Relaxed structures: Fe7GaN2

One point defect at a time was put into Fe7GaN2: N vacancy; Fe-on-N antisite; Fe vacancy (12-fold site). The perfect cell has 40 atoms. Its lattice was held, and the atoms relaxed.

Fe7GaN2 (Fm-3m), spin-polarized, relaxed in r2SCAN:
{"group": "Fm-3m", "cell": {"a": 7.592}, "sites": [["Fe", "4a", 0, 0, 0], ["Fe", "24d", 0, 0.25, 0.25], ["Ga", "4b", 0, 0, 0.5], ["N", "8c", 0.25, 0.25, 0.25]]}

Fe7GaN2 (Fm-3m), spin-polarized, relaxed in r2SCAN+rVV10:
{"group": "Fm-3m", "cell": {"a": 7.567}, "sites": [["Fe", "4a", 0, 0, 0], ["Fe", "24d", 0, 0.25, 0.25], ["Ga", "4b", 0, 0, 0.5], ["N", "8c", 0.25, 0.25, 0.25]]}

A neutral N vacancy in Fe7GaN2 (Fm-3m), 40-atom cell, spin-polarized, relaxed in r2SCAN:
{"group": "P-43m", "cell": {"a": 7.592}, "sites": [["Fe", "4e", 0.2499, 0.2499, 0.7501], ["Fe", "6f", 0, 0, 0.2499], ["Fe", "6g", 0.2624, 0.5, 0.5], ["Fe", "12h", 0, 0.2515, 0.5], ["Ga", "4e", 0.2518, 0.2518, 0.2518], ["N", "1a", 0, 0, 0], ["N", "3c", 0, 0.5, 0.5], ["N", "3d", 0, 0, 0.5]]}

A neutral N vacancy in Fe7GaN2 (Fm-3m), 40-atom cell, spin-polarized, relaxed in PBEsol:
{"group": "P-43m", "cell": {"a": 7.379}, "sites": [["Fe", "4e", 0.2498, 0.2498, 0.7502], ["Fe", "6f", 0, 0, 0.2501], ["Fe", "6g", 0.2585, 0.5, 0.5], ["Fe", "12h", 0, 0.2505, 0.5], ["Ga", "4e", 0.2495, 0.2495, 0.2495], ["N", "1a", 0, 0, 0], ["N", "3c", 0, 0.5, 0.5], ["N", "3d", 0, 0, 0.5]]}

A neutral N vacancy in Fe7GaN2 (Fm-3m), 40-atom cell, spin-polarized, relaxed in r2SCAN+rVV10:
{"group": "P-43m", "cell": {"a": 7.567}, "sites": [["Fe", "4e", 0.2499, 0.2499, 0.7501], ["Fe", "6f", 0, 0, 0.2499], ["Fe", "6g", 0.2623, 0.5, 0.5], ["Fe", "12h", 0, 0.2515, 0.5], ["Ga", "4e", 0.2517, 0.2517, 0.2517], ["N", "1a", 0, 0, 0], ["N", "3c", 0, 0.5, 0.5], ["N", "3d", 0, 0, 0.5]]}

A neutral Fe vacancy (12-fold site) in Fe7GaN2 (Fm-3m), 40-atom cell, spin-polarized, relaxed in r2SCAN:
{"group": "Pm-3m", "cell": {"a": 7.592}, "sites": [["Fe", "3c", 0, 0.5, 0.5], ["Fe", "12i", 0, 0.2574, 0.2574], ["Fe", "12j", 0.2521, 0.2521, 0.5], ["Ga", "1b", 0.5, 0.5, 0.5], ["Ga", "3d", 0, 0, 0.5], ["N", "8g", 0.2468, 0.2468, 0.2468]]}

A neutral Fe vacancy (12-fold site) in Fe7GaN2 (Fm-3m), 40-atom cell, spin-polarized, relaxed in PBEsol:
{"group": "Pm-3m", "cell": {"a": 7.379}, "sites": [["Fe", "3c", 0, 0.5, 0.5], ["Fe", "12i", 0, 0.2621, 0.2621], ["Fe", "12j", 0.2533, 0.2533, 0.5], ["Ga", "1b", 0.5, 0.5, 0.5], ["Ga", "3d", 0, 0, 0.5], ["N", "8g", 0.2477, 0.2477, 0.2477]]}

A neutral Fe vacancy (12-fold site) in Fe7GaN2 (Fm-3m), 40-atom cell, spin-polarized, relaxed in r2SCAN+rVV10:
{"group": "Pm-3m", "cell": {"a": 7.567}, "sites": [["Fe", "3c", 0, 0.5, 0.5], ["Fe", "12i", 0, 0.2569, 0.2569], ["Fe", "12j", 0.2519, 0.2519, 0.5], ["Ga", "1b", 0.5, 0.5, 0.5], ["Ga", "3d", 0, 0, 0.5], ["N", "8g", 0.2469, 0.2469, 0.2469]]}
